Relaxed structures from a DFT study of Zr on Si's site in GeSi (F-43m)

They can include metastable forms and reference structures, such as a clean host or a free molecule. Learned potentials proposed many of the starting structures, and made any amorphous part.

A periodic cell (Ge27Si26Zr, charge -1, atomic moments summing to 0.5 μB), relaxed in r2SCAN:
54
Lattice="-8.3202 0 8.3202 0 8.3202 8.3202 -8.3202 8.3202 0" pbc="T T T"
Ge -7.998 8.273 0.298
Ge -5.496 2.756 2.802
Ge -8.28 5.502 2.829
Ge -11.025 8.284 2.806
Ge -8.225 11.016 2.849
Si -6.868 7 4.078
Si -4.112 4.167 4.176
Si -9.671 9.71 4.202
Ge -8.259 2.73 5.539
Ge -5.467 5.657 5.478
Ge -8.27 8.28 5.548
Ge -11.051 5.489 5.561
Ge -13.807 8.285 5.593
Ge -11.042 11.102 5.571
Si -6.779 4.207 6.833
Si -9.674 6.909 6.935
Si -12.41 9.712 6.945
Si -6.894 9.692 6.936
Si -4.085 6.961 6.951
Si -9.651 12.488 6.964
Ge -13.784 5.502 8.334
Ge -8.276 5.553 8.327
Ge -11.058 8.282 8.339
Ge -5.503 8.312 8.339
Ge -8.269 11.072 8.344
Ge -11.021 13.89 8.347
Ge -13.764 11.028 8.384
Ge -2.763 11.041 8.353
Zr -8.058 2.625 8.551
Si -6.876 6.915 9.733
Si -12.528 7 9.741
Si -9.674 9.691 9.719
Si -12.41 12.486 9.697
Si -6.882 12.471 9.731
Si -9.612 15.241 9.737
Si -9.776 4.196 9.824
Si -4.11 9.677 9.754
Ge -14.138 8.508 10.791
Ge -11.126 5.652 11.138
Ge -8.27 8.311 11.11
Ge -11.092 11.043 11.11
Ge -13.821 13.825 11.114
Si -12.573 9.604 12.357
Si -9.657 6.955 12.525
Si -6.861 9.678 12.51
Si -9.678 12.416 12.496
Si -15.237 12.482 12.522
Si -12.434 15.228 12.501
Ge -11.105 8.371 13.821
Ge -13.82 11.044 13.84
Ge -16.586 13.887 13.915
Si -9.623 9.502 15.324
Si -12.438 12.416 15.255
Si -15.197 15.241 15.325

A periodic cell (Ge64Si63Zr, charge -1, atomic moments summing to 0.5 μB), relaxed in r2SCAN:
128
Lattice="-11.0936 0 11.0936 0 11.0936 11.0936 -11.0936 11.0936 0" pbc="T T T"
Ge -5.53 5.534 0.013
Ge -11.101 13.791 2.716
Ge -5.533 2.764 2.781
Ge -2.789 5.561 2.772
Ge -13.84 11.07 2.772
Si -9.717 9.715 4.095
Si -4.163 4.173 4.167
Si -6.94 6.945 4.153
Si -12.487 12.496 4.165
Ge -2.778 2.775 5.547
Ge -5.55 5.563 5.544
Ge -8.331 8.35 5.511
Ge -11.089 11.083 5.523
Ge -8.312 2.763 5.561
Ge -11.081 5.533 5.563
Ge -0.063 5.636 5.617
Ge -13.856 8.3 5.557
Ge -16.624 11.088 5.562
Ge -8.313 13.862 5.612
Si -6.927 4.172 6.931
Si -4.159 6.942 6.936
Si -9.696 6.958 6.918
Si -12.472 9.711 6.93
Si -6.941 9.714 6.926
Si -15.247 12.496 6.94
Si -9.718 12.465 6.934
Si -12.49 15.246 6.95
Ge -5.545 2.775 8.316
Ge -13.847 5.523 8.34
Ge -8.322 5.561 8.305
Ge -16.628 8.3 8.329
Ge -11.092 8.317 8.322
Ge -5.534 8.348 8.316
Ge -19.413 11.067 8.347
Ge -13.869 11.089 8.316
Ge -8.318 11.093 8.329
Ge -11.089 13.856 8.323
Ge -5.516 13.859 8.347
Ge -8.312 16.619 8.32
Ge -13.857 16.654 8.331
Ge -11.083 2.737 8.377
Si -9.666 4.158 9.708
Si -12.461 6.921 9.723
Si -6.944 6.966 9.682
Si -15.254 9.71 9.714
Si -9.709 9.707 9.712
Si -4.136 9.713 9.722
Si -18.021 12.494 9.7
Si -12.483 12.479 9.703
Si -6.922 12.475 9.716
Si -15.239 15.247 9.699
Si -9.705 15.244 9.712
Si -12.467 18.038 9.72
Ge -5.481 5.633 11.036
Ge -13.809 2.736 11.105
Ge -11.078 5.516 11.107
Ge -13.862 8.315 11.094
Ge -8.315 8.329 11.105
Ge -16.66 11.082 11.096
Ge -11.091 11.098 11.097
Ge -5.529 11.094 11.109
Ge -19.474 13.783 11.084
Ge -13.863 13.856 11.096
Ge -8.311 13.861 11.101
Ge -11.085 16.637 11.102
Ge -13.834 19.436 11.121
Ge -21.904 11.189 11.373
Si -17.901 15.316 12.405
Si -12.419 20.83 12.449
Si -12.479 4.161 12.52
Si -9.708 6.931 12.48
Si -15.268 6.959 12.491
Si -18.088 9.715 12.468
Si -12.475 9.707 12.479
Si -6.919 9.706 12.493
Si -15.249 12.464 12.468
Si -9.697 12.477 12.489
Si -4.132 12.477 12.495
Si -12.474 15.244 12.481
Si -6.924 15.247 12.492
Si -15.219 18.047 12.496
Si -9.703 18.035 12.483
Ge -19.762 11.093 13.514
Zr -19.559 13.755 13.725
Ge -11.082 8.329 13.873
Ge -16.675 8.351 13.856
Ge -13.858 11.093 13.87
Ge -8.307 11.091 13.88
Ge -16.57 13.857 13.876
Ge -11.086 13.861 13.875
Ge -13.866 16.618 13.874
Ge -8.321 16.637 13.865
Ge -19.395 16.68 13.89
Ge -16.621 19.413 13.882
Ge -11.127 19.388 13.873
Si -12.507 6.968 15.244
Si -15.262 9.716 15.248
Si -18.031 12.345 15.24
Si -9.694 9.706 15.269
Si -12.469 12.475 15.266
Si -6.918 12.479 15.269
Si -15.229 15.238 15.28
Si -9.694 15.246 15.263
Si -17.996 18.026 15.283
Si -12.481 17.996 15.263
Si -15.232 20.801 15.266
Si -20.878 15.325 15.383
Ge -13.872 8.35 16.655
Ge -16.599 11.101 16.685
Ge -11.077 11.094 16.659
Ge -13.84 13.858 16.671
Ge -16.619 16.618 16.66
Ge -19.398 19.412 16.658
Si -18 15.238 18.05
Si -15.233 18.01 18.046
Si -18.013 20.8 18.047
Si -12.465 9.713 18.053
Si -15.203 12.474 18.078
Si -9.69 12.476 18.056
Si -12.444 15.231 18.062
Si -20.785 18.048 18.062
Ge -22.159 19.435 19.447
Ge -13.795 11.113 19.487
Si -15.217 15.23 20.837
Si -18.016 17.996 20.799
Si -12.337 12.385 20.944
Si -20.83 20.828 20.862
Ge -19.405 19.387 22.153

A periodic cell (Ge64Si63Zr, charge +1, atomic moments summing to 0.6 μB), relaxed in r2SCAN:
128
Lattice="-11.0936 0 11.0936 0 11.0936 11.0936 -11.0936 11.0936 0" pbc="T T T"
Ge -2.746 2.758 0.018
Ge -8.333 5.571 2.761
Ge -11.098 8.327 2.782
Ge -11.186 13.958 3.064
Si -9.714 9.827 4.046
Si -6.962 6.984 4.132
Si -4.185 4.183 4.155
Si -12.561 12.461 4.24
Ge -5.551 0.007 5.542
Ge -5.574 5.596 5.519
Ge -13.867 8.324 5.549
Ge -8.362 8.404 5.471
Ge -2.821 2.804 5.571
Ge -11.094 5.548 5.552
Ge -11.098 11.093 5.552
Si -6.938 4.183 6.907
Si -9.714 6.981 6.889
Si -4.177 6.956 6.916
Si -12.481 9.703 6.94
Si -6.961 9.741 6.889
Si -15.256 12.48 6.93
Si -9.72 12.5 6.925
Si -12.49 15.272 6.933
Ge -11.076 2.759 8.348
Ge -5.523 2.803 8.273
Ge -13.863 5.548 8.324
Ge -8.312 5.601 8.278
Ge -2.787 5.574 8.306
Ge -16.638 8.324 8.32
Ge -11.095 8.319 8.326
Ge -5.571 8.359 8.281
Ge -13.866 11.101 8.32
Ge -8.332 11.113 8.307
Ge -11.104 13.886 8.317
Si -17.947 12.462 9.627
Si -9.644 4.172 9.7
Si -12.47 6.916 9.716
Si -6.934 6.966 9.691
Si -15.247 9.703 9.706
Si -9.711 9.718 9.698
Si -4.183 9.717 9.692
Si -12.483 12.49 9.704
Si -6.943 12.492 9.699
Si -15.254 15.272 9.696
Si -9.713 15.266 9.701
Si -12.49 18.038 9.696
Ge -19.124 13.959 11.002
Ge -11.147 21.943 11.041
Ge -16.635 5.548 11.092
Ge -11.071 5.531 11.115
Ge -5.522 5.605 11.073
Ge -19.404 8.328 11.089
Ge -13.86 8.319 11.091
Ge -8.324 8.34 11.088
Ge -2.816 8.311 11.074
Ge -16.634 11.093 11.089
Ge -11.097 11.102 11.09
Ge -5.556 11.11 11.086
Ge -13.87 13.886 11.083
Ge -8.328 13.88 11.088
Ge -11.104 16.654 11.083
Zr -10.256 1.991 11.93
Si -12.486 4.171 12.541
Si -9.703 6.95 12.483
Si -15.297 6.982 12.472
Si -12.488 9.718 12.476
Si -6.935 9.718 12.477
Si -18.14 9.828 12.472
Si -15.261 12.5 12.466
Si -9.711 12.488 12.475
Si -4.168 12.483 12.484
Si -17.946 15.336 12.498
Si -12.486 15.266 12.474
Si -6.944 15.266 12.475
Si -15.255 18.04 12.483
Si -9.722 18.044 12.465
Si -12.548 20.734 12.492
Ge -19.692 11.377 13.587
Ge -16.715 8.404 13.825
Ge -13.908 5.601 13.874
Ge -8.321 5.569 13.868
Ge -11.099 8.34 13.862
Ge -5.551 8.332 13.866
Ge -13.879 11.113 13.855
Ge -8.324 11.104 13.863
Ge -2.787 11.096 13.865
Ge -16.637 13.879 13.876
Ge -11.097 13.88 13.859
Ge -5.558 13.882 13.861
Ge -13.867 16.652 13.867
Si -18.139 12.487 15.141
Si -15.298 9.741 15.226
Si -12.488 12.492 15.244
Si -6.937 12.487 15.249
Si -9.711 15.266 15.243
Si -12.496 6.966 15.253
Si -9.709 9.718 15.251
Si -20.784 15.336 15.335
Si -15.246 15.261 15.26
Si -18.023 18.037 15.258
Si -12.479 18.028 15.26
Si -15.259 20.802 15.257
Ge -8.321 8.332 16.636
Ge -13.906 8.359 16.616
Ge -16.713 11.146 16.568
Ge -11.1 11.11 16.63
Ge -19.404 13.879 16.643
Ge -13.862 13.875 16.647
Ge -8.326 13.881 16.628
Ge -16.638 16.646 16.643
Ge -11.114 5.606 16.666
Si -12.494 9.716 18.003
Si -15.295 12.491 17.985
Si -9.703 12.483 18.019
Si -12.47 15.249 18.047
Si -18.021 15.262 18.034
Si -20.798 18.04 18.025
Si -15.251 18.029 18.029
Si -18.024 20.803 18.023
Ge -11.112 8.312 19.371
Ge -13.905 11.097 19.374
Ge -8.323 11.097 19.401
Ge -16.633 13.876 19.418
Ge -19.414 16.652 19.413
Si -20.789 20.734 20.734
Si -12.483 12.413 20.797
Si -15.233 15.248 20.81
Si -18.021 18.028 20.801

A periodic cell (Ge64Si63Zr), relaxed in r2SCAN:
128
Lattice="-11.0936 0 11.0936 0 11.0936 11.0936 -11.0936 11.0936 0" pbc="T T T"
Ge -2.743 2.749 0.029
Ge -5.537 5.539 0.003
Ge -5.552 2.776 2.773
Ge -2.806 5.582 2.787
Ge -11.094 8.317 2.788
Ge -13.87 11.09 2.78
Ge -11.155 13.929 3.052
Si -6.954 6.968 4.14
Si -9.702 9.813 4.056
Si -4.178 4.169 4.164
Si -12.55 12.463 4.246
Ge -5.567 5.577 5.529
Ge -8.355 8.385 5.484
Ge -16.64 11.091 5.548
Ge -2.814 2.788 5.577
Ge -11.093 5.539 5.558
Ge -0.014 5.586 5.574
Ge -13.863 8.315 5.554
Ge -11.095 11.08 5.555
Si -6.931 4.169 6.917
Si -4.172 6.945 6.923
Si -9.707 6.967 6.9
Si -12.477 9.697 6.946
Si -6.955 9.728 6.898
Si -15.254 12.476 6.934
Si -9.713 12.487 6.929
Si -12.486 15.259 6.937
Ge -5.518 2.787 8.28
Ge -13.857 5.536 8.332
Ge -8.31 5.58 8.29
Ge -2.784 5.556 8.312
Ge -16.634 8.315 8.325
Ge -11.092 8.31 8.331
Ge -5.567 8.342 8.29
Ge -0.014 8.29 8.279
Ge -19.408 11.09 8.317
Ge -13.867 11.093 8.322
Ge -8.326 11.1 8.314
Ge -2.809 11.085 8.286
Ge -11.097 13.871 8.319
Ge -5.536 13.866 8.332
Ge -8.317 16.642 8.324
Ge -11.067 2.748 8.351
Si -17.943 12.463 9.638
Si -9.641 4.159 9.711
Si -12.465 6.908 9.723
Si -6.93 6.951 9.698
Si -15.243 9.698 9.711
Si -9.708 9.711 9.706
Si -4.178 9.705 9.698
Si -12.483 12.484 9.705
Si -6.937 12.481 9.706
Si -15.251 15.259 9.702
Si -9.709 15.255 9.705
Si -12.486 18.023 9.702
Ge -19.137 13.931 11.031
Ge -11.164 21.91 11.023
Ge -11.07 5.517 11.122
Ge -5.521 5.585 11.081
Ge -19.401 8.318 11.095
Ge -13.857 8.311 11.097
Ge -8.321 8.326 11.093
Ge -2.815 8.291 11.08
Ge -16.635 11.081 11.094
Ge -11.096 11.098 11.092
Ge -5.553 11.094 11.094
Ge -13.869 13.871 11.091
Ge -8.323 13.869 11.093
Ge -11.096 16.642 11.091
Zr -10.261 1.936 11.927
Si -9.697 6.936 12.49
Si -15.288 6.968 12.481
Si -12.482 9.711 12.48
Si -6.933 9.705 12.485
Si -18.131 9.813 12.487
Si -15.259 12.487 12.474
Si -9.708 12.481 12.48
Si -4.164 12.47 12.491
Si -17.943 15.322 12.501
Si -12.482 15.256 12.478
Si -6.937 15.255 12.48
Si -15.254 18.026 12.486
Si -9.714 18.033 12.474
Si -12.551 20.717 12.499
Si -12.479 4.159 12.551
Ge -19.67 11.358 13.612
Ge -16.705 8.384 13.834
Ge -11.095 8.326 13.867
Ge -13.874 11.1 13.862
Ge -8.321 11.096 13.868
Ge -16.632 13.87 13.883
Ge -11.095 13.869 13.865
Ge -19.407 16.645 13.875
Ge -13.865 16.642 13.87
Ge -8.328 16.647 13.861
Ge -16.638 19.413 13.871
Si -15.29 9.728 15.233
Si -18.13 12.48 15.151
Si -12.49 6.952 15.258
Si -9.702 9.705 15.255
Si -12.481 12.481 15.251
Si -6.932 12.478 15.255
Si -20.781 15.323 15.338
Si -15.241 15.253 15.265
Si -9.708 15.255 15.251
Si -18.018 18.027 15.263
Si -12.477 18.019 15.263
Si -15.252 20.794 15.261
Ge -13.898 8.342 16.622
Ge -16.705 11.129 16.577
Ge -11.095 11.094 16.635
Ge -19.398 13.87 16.649
Ge -8.321 13.87 16.636
Ge -16.632 16.637 16.65
Ge -19.41 19.414 16.643
Ge -13.856 13.866 16.652
Si -12.49 9.705 18.01
Si -15.289 12.482 17.992
Si -9.697 12.47 18.023
Si -18.016 15.253 18.04
Si -20.794 18.026 18.027
Si -15.244 18.02 18.037
Si -18.02 20.794 18.028
Si -12.463 15.238 18.054
Si -20.783 20.717 20.73
Si -12.481 12.416 20.801
Si -15.228 15.237 20.818
Si -18.018 18.019 20.805

A periodic cell (Ge64Si63Zr, charge -1, atomic moments summing to 0.5 μB), relaxed in r2SCAN:
128
Lattice="-11.0936 0 11.0936 0 11.0936 11.0936 -11.0936 11.0936 0" pbc="T T T"
Ge -5.528 5.535 0.005
Ge -8.612 11.094 2.483
Ge -11.091 13.767 2.681
Ge -5.531 2.764 2.775
Ge -5.577 8.337 2.761
Ge -13.835 11.07 2.769
Si -9.712 9.706 4.106
Si -4.157 4.162 4.165
Si -6.936 6.936 4.159
Si -12.477 12.495 4.154
Ge -5.546 5.552 5.546
Ge -8.333 8.337 5.52
Ge -11.092 11.084 5.522
Ge -13.867 13.86 5.544
Ge -8.317 2.765 5.56
Ge -11.088 5.536 5.566
Ge -0.04 5.614 5.607
Ge -13.856 8.31 5.556
Ge -16.63 11.088 5.557
Ge -5.489 11.06 5.595
Ge -8.314 13.886 5.632
Si -6.928 4.163 6.934
Si -9.697 6.946 6.927
Si -4.159 6.938 6.933
Si -12.47 9.71 6.932
Si -6.949 9.703 6.931
Si -15.248 12.486 6.938
Si -9.717 12.459 6.938
Si -12.487 15.241 6.943
Ge -5.55 2.766 8.318
Ge -13.849 5.533 8.338
Ge -8.319 5.558 8.312
Ge -2.764 5.556 8.321
Ge -16.631 8.31 8.331
Ge -11.092 8.318 8.323
Ge -5.536 8.342 8.316
Ge -13.868 11.089 8.321
Ge -8.318 11.094 8.331
Ge -11.089 13.86 8.325
Ge -5.522 13.863 8.342
Ge -8.31 16.636 8.333
Ge -11.082 2.748 8.37
Ge -19.423 11.072 8.352
Si -9.669 4.155 9.71
Si -12.466 6.924 9.722
Si -6.939 6.959 9.687
Si -15.256 9.711 9.717
Si -9.703 9.702 9.711
Si -4.14 9.712 9.715
Si -18.035 12.497 9.708
Si -12.48 12.474 9.708
Si -6.922 12.476 9.717
Si -15.235 15.239 9.689
Si -9.703 15.246 9.712
Si -12.473 18.032 9.713
Ge -5.473 5.623 11.035
Ge -13.816 2.749 11.103
Ge -11.087 5.52 11.102
Ge -13.865 8.318 11.096
Ge -8.316 8.326 11.104
Ge -16.669 11.086 11.097
Ge -11.088 11.095 11.097
Ge -5.531 11.094 11.105
Ge -19.494 13.781 11.104
Ge -13.863 13.861 11.099
Ge -8.312 13.864 11.101
Ge -11.09 16.637 11.098
Ge -13.844 19.431 11.109
Ge -21.932 11.192 11.353
Si -17.922 15.34 12.404
Si -12.422 20.825 12.436
Si -12.475 4.152 12.517
Si -15.262 6.945 12.489
Si -9.709 6.929 12.477
Si -18.086 9.706 12.472
Si -12.475 9.705 12.48
Si -6.92 9.705 12.491
Si -15.256 12.464 12.473
Si -9.698 12.476 12.489
Si -4.13 12.472 12.49
Si -12.474 15.246 12.484
Si -6.921 15.248 12.489
Si -15.219 18.045 12.495
Si -9.704 18.026 12.482
Zr -19.526 13.733 13.743
Ge -13.873 5.557 13.867
Ge -8.302 5.596 13.885
Ge -11.084 8.328 13.872
Ge -13.857 11.096 13.87
Ge -8.309 11.093 13.878
Ge -16.573 13.895 13.878
Ge -11.086 13.865 13.876
Ge -13.855 16.634 13.878
Ge -8.319 16.636 13.867
Ge -16.624 19.415 13.881
Ge -11.122 19.395 13.864
Si -12.493 6.954 15.247
Si -15.249 9.696 15.236
Si -9.696 9.706 15.267
Si -17.993 12.401 15.304
Si -12.469 12.476 15.265
Si -6.92 12.479 15.265
Si -9.697 15.249 15.265
Si -20.877 15.305 15.348
Si -15.223 15.26 15.285
Si -18.002 18.036 15.284
Si -12.472 18.009 15.266
Si -15.233 20.801 15.262
Ge -13.865 8.336 16.649
Ge -11.083 11.094 16.656
Ge -13.844 13.864 16.668
Ge -16.623 16.639 16.663
Ge -19.402 19.419 16.662
Si -12.472 9.71 18.046
Si -15.232 18.019 18.047
Si -18.018 20.804 18.05
Si -15.209 12.476 18.071
Si -9.696 12.473 18.053
Si -12.45 15.231 18.063
Si -18 15.259 18.061
Si -20.787 18.044 18.061
Ge -22.172 19.43 19.437
Ge -13.799 11.113 19.481
Si -15.218 15.229 20.827
Si -18.013 18.009 20.808
Si -12.348 12.406 20.931
Si -20.848 20.828 20.86
Ge -19.419 19.394 22.155

A periodic cell (Ge27Si26Zr, charge +2), relaxed in HSE06:
54
Lattice="-8.3202 0 8.3202 0 8.3202 8.3202 -8.3202 8.3202 0" pbc="T T T"
Ge -5.548 5.55 0.003
Ge -8.311 5.55 2.769
Ge -2.831 5.604 2.785
Ge -0.425 2.894 3.199
Si -4.194 4.157 4.121
Si -6.933 7 4.089
Si -9.846 9.482 4.302
Ge -2.771 2.845 5.548
Ge -5.532 5.606 5.482
Ge -2.771 8.309 5.545
Ge -0.009 5.606 5.609
Ge -8.285 8.239 5.622
Ge -5.526 11.036 5.572
Si -12.334 9.481 6.795
Si -6.921 4.133 6.855
Si -4.153 6.926 6.928
Si -9.684 6.815 6.951
Si -6.929 9.688 6.96
Si -9.666 12.478 6.973
Ge -5.116 2.897 7.891
Ge -2.71 5.605 8.308
Ge -5.544 8.283 8.321
Ge -2.798 11.038 8.302
Ge -8.296 11.074 8.341
Ge -8.269 5.454 8.366
Ge -11.01 8.237 8.353
Ge -16.507 8.48 8.457
Si -9.779 4.13 9.711
Si -6.93 6.909 9.706
Si -12.543 6.996 9.701
Si -9.676 9.688 9.709
Si -4.183 9.688 9.706
Zr -15.256 10.633 9.701
Si -12.406 12.446 9.701
Si -6.93 12.494 9.706
Si -9.639 15.315 9.713
Ge -14.001 8.486 10.948
Ge -5.595 5.45 11.045
Ge -2.85 8.236 11.064
Ge -8.315 8.282 11.093
Ge -11.061 11.038 11.112
Ge -5.565 11.075 11.072
Si -9.708 6.926 12.485
Si -12.496 9.66 12.458
Si -6.93 9.687 12.455
Si -9.687 12.47 12.466
Si -12.502 15.132 12.458
Si -15.261 12.446 12.554
Ge -5.574 8.238 13.791
Ge -8.332 11.038 13.841
Ge -11.092 13.797 13.865
Si -9.687 9.661 15.271
Si -12.494 12.47 15.267
Si -15.248 15.317 15.321

A periodic cell (Ge27Si26Zr, charge +1, net moment 1 μB), relaxed in HSE06:
54
Lattice="-8.3202 0 8.3202 0 8.3202 8.3202 -8.3202 8.3202 0" pbc="T T T"
Ge -2.708 2.723 0.024
Ge -5.523 2.761 2.769
Ge -8.281 5.523 2.803
Ge -8.489 11.227 3.13
Si -6.904 7.048 4.043
Si -4.154 4.174 4.137
Si -9.754 9.601 4.254
Ge -2.753 2.815 5.541
Ge -5.522 5.639 5.461
Ge -8.267 2.724 5.585
Ge -11.047 5.513 5.566
Ge -8.264 8.276 5.587
Si -6.848 4.181 6.892
Si -4.132 6.941 6.923
Si -12.357 9.602 6.859
Si -6.899 9.708 6.947
Si -9.65 6.874 6.962
Si -9.661 12.472 6.951
Ge -13.482 11.23 8.121
Ge -13.81 5.522 8.33
Ge -11.023 8.277 8.349
Ge -5.511 8.311 8.323
Ge -8.278 11.085 8.334
Ge -11.045 13.893 8.3
Ge -8.279 16.488 8.34
Ge -8.245 5.503 8.365
Zr -7.369 2.107 9.24
Si -6.885 6.936 9.726
Si -12.566 7.048 9.704
Si -9.663 9.709 9.715
Si -4.129 9.693 9.721
Si -6.901 12.485 9.712
Si -9.688 15.209 9.735
Si -9.716 4.177 9.761
Si -12.359 12.519 9.754
Ge -14.124 8.598 10.805
Ge -11.149 5.639 11.089
Ge -8.288 8.309 11.101
Ge -11.043 11.059 11.131
Ge -13.84 13.846 11.096
Ge -11.086 16.6 11.09
Si -12.548 9.665 12.38
Si -9.685 6.939 12.481
Si -6.891 9.692 12.483
Si -9.654 12.455 12.519
Si -12.441 15.213 12.494
Si -15.181 12.518 12.576
Ge -11.115 8.33 13.813
Ge -13.801 11.056 13.888
Ge -16.629 13.893 13.89
Ge -13.844 16.601 13.851
Si -15.202 15.212 15.249
Si -9.667 9.614 15.266
Si -12.415 12.453 15.277

A periodic cell (Ge27Si26Zr), relaxed in HSE06:
54
Lattice="-8.3202 0 8.3202 0 8.3202 8.3202 -8.3202 8.3202 0" pbc="T T T"
Ge -2.714 2.713 0.035
Ge -5.503 5.509 0.017
Ge -5.533 2.754 2.783
Ge -8.298 5.508 2.814
Ge -11.075 8.292 2.79
Ge -8.375 11.169 3.067
Si -6.92 7.039 4.056
Si -4.161 4.169 4.155
Si -9.74 9.662 4.24
Ge -2.77 2.781 5.548
Ge -5.554 5.613 5.472
Ge -2.842 8.313 5.473
Ge -8.279 2.713 5.605
Ge -11.063 5.505 5.574
Ge -13.849 8.292 5.564
Ge -8.295 8.279 5.577
Ge -5.506 11.054 5.566
Ge -8.318 13.878 5.565
Si -6.841 4.165 6.925
Si -4.158 6.93 6.928
Si -12.398 9.662 6.898
Si -6.922 9.7 6.949
Si -9.691 12.477 6.946
Si -9.668 6.878 6.966
Ge -11.057 8.279 8.34
Ge -5.53 8.306 8.33
Ge -8.305 11.083 8.331
Ge -13.571 11.167 8.267
Ge -11.072 13.878 8.318
Ge -8.337 16.408 8.303
Ge -8.267 5.494 8.367
Zr -7.5 2.037 9.14
Si -6.904 6.928 9.733
Si -12.58 7.04 9.713
Si -9.687 9.7 9.715
Si -4.14 9.683 9.732
Si -6.918 12.47 9.718
Si -9.719 15.185 9.746
Si -9.712 4.167 9.791
Si -12.379 12.533 9.76
Ge -14.167 8.576 10.786
Ge -11.166 5.614 11.081
Ge -8.306 8.306 11.106
Ge -11.069 11.055 11.132
Ge -13.844 13.856 11.114
Si -12.591 9.661 12.364
Si -9.707 6.929 12.478
Si -6.904 9.683 12.497
Si -9.67 12.434 12.529
Si -12.449 15.232 12.51
Si -15.2 12.532 12.578
Si -9.712 9.584 15.245
Si -15.213 15.185 15.241
Si -12.43 12.435 15.285

A periodic cell (Ge27Si26Zr, charge -1, net moment 1 μB), relaxed in HSE06:
54
Lattice="-8.3202 0 8.3202 0 8.3202 8.3202 -8.3202 8.3202 0" pbc="T T T"
Ge -0.031 2.69 2.696
Ge -2.842 5.576 2.734
Si -4.191 4.17 4.129
Si -6.969 6.942 4.056
Si -9.737 9.713 4.14
Ge -2.806 2.768 5.514
Ge -5.587 5.575 5.478
Ge -8.346 8.286 5.498
Ge -0.07 5.643 5.609
Ge -5.56 11.044 5.564
Si -6.906 4.168 6.907
Si -9.714 6.913 6.922
Si -4.187 6.953 6.875
Si -12.498 9.711 6.903
Si -6.973 9.676 6.907
Si -9.733 12.464 6.913
Ge -5.626 2.682 8.288
Ge -8.328 5.508 8.311
Ge -2.718 5.64 8.257
Ge -11.136 8.285 8.291
Ge -5.559 8.308 8.303
Ge -2.728 11.036 8.327
Ge -8.341 11.07 8.297
Ge -5.551 13.802 8.266
Ge -16.344 8.437 8.614
Si -12.367 12.522 9.606
Si -9.733 4.171 9.733
Si -12.578 6.943 9.669
Si -6.955 6.923 9.686
Si -9.728 9.673 9.665
Si -4.162 9.687 9.702
Si -6.952 12.461 9.687
Si -9.642 15.292 9.675
Ge -14.27 8.319 10.684
Zr -14.042 10.988 10.923
Ge -5.55 5.562 11.096
Ge -8.336 8.307 11.083
Ge -11.071 11.034 11.083
Ge -5.564 11.067 11.075
Ge -8.375 13.803 11.086
Ge -11.094 16.598 11.075
Si -12.54 9.477 12.412
Si -9.767 6.955 12.456
Si -6.937 9.686 12.479
Si -9.71 12.404 12.499
Si -12.465 15.227 12.493
Si -15.362 12.532 12.595
Ge -11.04 8.373 13.925
Ge -8.312 11.036 13.911
Ge -11.091 13.804 13.867
Ge -13.885 16.596 13.867
Si -12.459 12.404 15.248
Si -15.284 15.289 15.32
Si -9.558 9.6 15.402

A periodic cell (Ge27Si26Zr, charge -2), relaxed in HSE06:
54
Lattice="-8.3202 0 8.3202 0 8.3202 8.3202 -8.3202 8.3202 0" pbc="T T T"
Si -4.189 4.17 4.132
Si -6.955 6.951 4.059
Si -9.723 9.727 4.136
Ge -2.801 2.767 5.521
Ge -5.592 5.57 5.487
Ge -8.349 8.279 5.497
Ge -0.07 5.666 5.612
Ge -5.596 11.037 5.58
Si -6.901 4.152 6.914
Si -9.724 6.901 6.909
Si -4.19 6.962 6.872
Si -12.498 9.723 6.919
Si -6.986 9.68 6.904
Si -9.738 12.486 6.917
Ge -8.335 5.5 8.304
Ge -2.727 5.655 8.272
Ge -11.133 8.274 8.287
Ge -5.572 8.31 8.302
Ge -13.963 10.993 8.326
Ge -2.725 11.038 8.319
Ge -8.345 11.075 8.288
Ge -16.322 8.463 8.633
Si -9.722 9.672 9.648
Si -12.335 12.492 9.6
Si -9.725 4.157 9.741
Si -6.96 6.915 9.685
Si -12.571 6.951 9.685
Si -4.161 9.686 9.698
Si -6.955 12.471 9.682
Si -9.632 15.306 9.679
Ge -14.29 8.319 10.664
Ge -16.625 11.011 11.004
Zr -13.989 10.999 10.977
Ge -5.575 5.53 11.088
Ge -11.152 5.57 11.053
Ge -8.337 8.309 11.073
Ge -11.034 11.013 11.056
Ge -5.568 11.069 11.072
Ge -8.369 13.813 11.096
Ge -11.092 16.601 11.084
Si -12.553 9.486 12.363
Si -9.775 6.97 12.457
Si -6.939 9.684 12.482
Si -9.71 12.394 12.487
Si -12.482 15.213 12.475
Si -15.383 12.523 12.63
Ge -11.074 8.393 13.897
Ge -8.321 11.037 13.915
Ge -11.104 13.788 13.852
Ge -13.873 16.598 13.87
Si -12.471 12.392 15.242
Si -15.276 15.301 15.332
Si -9.569 9.581 15.393
Ge -13.856 13.81 16.591
